Relaxed structures: Ti3Mo3Co7

Biaxial strain was applied to Ti3Mo3Co7 in the (11-20) plane. Positive strain is tensile. The atoms and the rest of the lattice relaxed, so that the only stress is the imposed one.

Ti3Mo3Co7 (R3m), relaxed in PBEsol (VASP):
{"group": "R3m", "cell": {"a": 4.7, "c": 25.032}, "sites": [["Co", "3a", 0, 0, 0.0002], ["Co", "9b", 0, 0.5, 0.4098], ["Co", "9b", 0.0003, 0.5002, 0.5901], ["Mo", "3a", 0, 0, 0.1642], ["Mo", "3a", 0, 0, 0.5502], ["Mo", "3a", 0, 0, 0.8355], ["Ti", "3a", 0, 0, 0.3464], ["Ti", "3a", 0, 0, 0.4518], ["Ti", "3a", 0, 0, 0.6522]]}

Ti3Mo3Co7 (R3m), -1.5% biaxial strain in the (11-20) plane, relaxed in PBEsol (VASP):
{"group": "Cm", "cell": {"a": 8.018, "b": 4.752, "c": 8.643, "beta": 108.01}, "sites": [["Co", "2a", 0.0003, 0, 0.0007], ["Co", "2a", 0.0893, 0, 0.7687], ["Co", "2a", 0.4101, 0.5, 0.2306], ["Co", "4b", 0.16, 0.2498, 0.2288], ["Co", "4b", 0.3401, 0.2503, 0.7712], ["Mo", "2a", 0.0495, 0.5, 0.6499], ["Mo", "2a", 0.1649, 0, 0.4938], ["Mo", "2a", 0.3347, 0.5, 0.5052], ["Ti", "2a", 0.1534, 0.5, 0.9576], ["Ti", "2a", 0.3453, 0, 0.0389], ["Ti", "2a", 0.4523, 0, 0.3547]]}

Ti3Mo3Co7 (R3m), -0.75% biaxial strain in the (11-20) plane, relaxed in PBEsol (VASP):
{"group": "Cm", "cell": {"a": 8.079, "b": 4.725, "c": 8.708, "beta": 108.01}, "sites": [["Co", "2a", 0.0002, 0, 0.0006], ["Co", "2a", 0.0896, 0, 0.7695], ["Co", "2a", 0.4099, 0.5, 0.23], ["Co", "4b", 0.1599, 0.2499, 0.229], ["Co", "4b", 0.3401, 0.2503, 0.7707], ["Mo", "2a", 0.0498, 0.5, 0.6502], ["Mo", "2a", 0.1645, 0, 0.4933], ["Mo", "2a", 0.3351, 0.5, 0.5058], ["Ti", "2a", 0.1528, 0.5, 0.9571], ["Ti", "2a", 0.3458, 0, 0.0391], ["Ti", "2a", 0.4521, 0, 0.355]]}

Ti3Mo3Co7 (R3m), +0.75% biaxial strain in the (11-20) plane, relaxed in PBEsol (VASP):
{"group": "Cm", "cell": {"a": 8.201, "b": 4.674, "c": 8.84, "beta": 108.01}, "sites": [["Co", "2a", 0.0904, 0, 0.7715], ["Co", "2a", 0.4098, 0.5, 0.229], ["Co", "2a", 0.4998, 0.5, 0.9994], ["Co", "4b", 0.1598, 0.2498, 0.2301], ["Co", "4b", 0.3404, 0.2498, 0.7705], ["Mo", "2a", 0.1642, 0, 0.4928], ["Mo", "2a", 0.336, 0.5, 0.5078], ["Mo", "2a", 0.4496, 0, 0.3493], ["Ti", "2a", 0.0485, 0.5, 0.6444], ["Ti", "2a", 0.153, 0.5, 0.9607], ["Ti", "2a", 0.3484, 0, 0.0439]]}

Ti3Mo3Co7 (R3m), +1.5% biaxial strain in the (11-20) plane, relaxed in PBEsol (VASP):
{"group": "Cm", "cell": {"a": 8.262, "b": 4.65, "c": 8.906, "beta": 108.01}, "sites": [["Co", "2a", 0.0908, 0, 0.7724], ["Co", "2a", 0.4094, 0.5, 0.2282], ["Co", "2a", 0.4998, 0.5, 0.9995], ["Co", "4b", 0.1596, 0.25, 0.2305], ["Co", "4b", 0.3406, 0.2497, 0.7702], ["Mo", "2a", 0.1639, 0, 0.492], ["Mo", "2a", 0.3361, 0.5, 0.5084], ["Mo", "2a", 0.4492, 0, 0.3491], ["Ti", "2a", 0.0489, 0.5, 0.644], ["Ti", "2a", 0.1524, 0.5, 0.9606], ["Ti", "2a", 0.3491, 0, 0.0444]]}

Ti3Mo3Co7 (R3m), +1.5% biaxial strain in the (11-20) plane, other dimensions held, relaxed in PBEsol (VASP):
{"group": "Cm", "cell": {"a": 8.262, "b": 4.699, "c": 8.906, "beta": 108.01}, "sites": [["Co", "2a", 0.0902, 0, 0.7713], ["Co", "2a", 0.41, 0.5, 0.2293], ["Co", "2a", 0.4998, 0.5, 0.9994], ["Co", "4b", 0.1598, 0.2497, 0.2306], ["Co", "4b", 0.3404, 0.25, 0.7701], ["Mo", "2a", 0.1641, 0, 0.4923], ["Mo", "2a", 0.336, 0.5, 0.5081], ["Mo", "2a", 0.4494, 0, 0.3489], ["Ti", "2a", 0.0485, 0.5, 0.644], ["Ti", "2a", 0.153, 0.5, 0.9613], ["Ti", "2a", 0.3486, 0, 0.044]]}
